Relaxed structures: HfCrN

Shear strain was applied to HfCrN between [100] and [001]. The strain is the decrease of the right angle between them, in hundredths of a radian. Indices refer to the conventional cell of the ordered crystal (Cmmm). Only the atoms relaxed in the strained cells.

HfCrN (Cmmm), +1.12% shear strain between [100] and [001], spin-polarized, relaxed in PBE (VASP):
{"group": "C2/m", "cell": {"a": 6.457, "b": 7.708, "c": 3.017, "beta": 90.64}, "sites": [["Cr", "4i", 0.1942, 0, 0.5005], ["Hf", "4g", 0, 0.288, 0], ["N", "2a", 0, 0, 0], ["N", "2d", 0, 0.5, 0.5]]}

HfCrN (Cmmm), +2.25% shear strain between [100] and [001], spin-polarized, relaxed in PBE (VASP):
{"group": "C2/m", "cell": {"a": 6.457, "b": 7.708, "c": 3.017, "beta": 91.29}, "sites": [["Cr", "4i", 0.1943, 0, 0.501], ["Hf", "4g", 0, 0.288, 0], ["N", "2a", 0, 0, 0], ["N", "2d", 0, 0.5, 0.5]]}

HfCrN (Cmmm), +3.38% shear strain between [100] and [001], spin-polarized, relaxed in PBE (VASP):
{"group": "C2/m", "cell": {"a": 6.458, "b": 7.708, "c": 3.017, "beta": 91.94}, "sites": [["Cr", "4i", 0.1945, 0, 0.5015], ["Hf", "4g", 0, 0.288, 0], ["N", "2a", 0, 0, 0], ["N", "2d", 0, 0.5, 0.5]]}
